Eu2NdNi13B2 (P6/mmm)

The starting structure is that of Nd3Ni13B2 (P6/mmm), with the Nd on one of its sites replaced by Eu.

Method
VASP relaxed the atoms and the lattice in PBE+U, with PBE PAW potentials (B, Ni_pv, Nd_3, Eu), a 520 eV cutoff, Gaussian smearing of 0.1 eV, U = 6 eV on Eu f and 6×6×3 k-points along the computed cell's own vectors. The spins are collinear and spin–orbit coupling is left out, so no moment has an orbital part. An atom's moment is the part within a sphere round it, so the atoms' moments needn't add up to the cell's.

Computing times, on virtual CPUs of a shared Intel Xeon server
Method | k-points | Work | Runs | Total CPU time
PBE+U (VASP) | 6×6×3 | 1 cell of 18 atoms, relaxed | 7 | 21 h
A total includes any relaxation, mostly from another method's geometry, and further runs for band edges, spin states, other properties or references, whose cells and meshes can differ.

The 4f electrons of Nd are frozen in the core, as in Nd³⁺, so no computed moment includes theirs. By Hund's rules the free ion has 3.27 μB, from spin and orbit together, and a crystal's field can lower that. The PBE+U formation energy is against the pure elements, each relaxed by the same method, and has no fitted corrections. In a test on known compounds, such values lay typically 0.05 eV per atom from measured enthalpies, and over 0.18 in one case of ten. It doesn't show whether the crystal is stable against other compounds.

Results
Net spin moment of the 18-atom cell, without the 4f electrons of Nd: PBE+U gives 11.81 μB
Formation energy: PBE+U gives −0.244 eV/atom
Volume: PBE+U gives 13.36 Å³ per atom

In PBE+U the state given has antiparallel spins that don't cancel, and no gap or one of under 0.1 eV. Its spins started with sizes of 1.5 μB on Ni and 7 μB on Eu. The crystal was first relaxed from a start with the spin of Eu opposed to those of the 3d metals, and two other patterns of signs were then tried at that geometry. Both ended with much the same moments as the first. An order that wasn't tried may lie lower. The relaxation kept the symmetry of the atoms and their starting spins. Any distortions of under 0.02 Å were then averaged out.

Structure
The crystal is hexagonal, P6/mmm (No. 191), with a = 5.061 Å, c = 10.843 Å. These and the sites are of the conventional cell, and the computed one has 18 atoms.

Element | Site | Position | Spin moment in PBE+U, without the 4f electrons of Nd (μB)
B | 2c | 1/3, 2/3, 0 | 0.00
Ni | 6i | 0, 1/2, 0.1318 | −0.02
Ni | 3g | 0, 1/2, 1/2 | −0.46
Ni | 4h | 1/3, 2/3, 0.3190 | −0.30
Nd | 1a | 0, 0, 0 | 0.04
Eu | 2e | 0, 0, 0.3292 | 6.68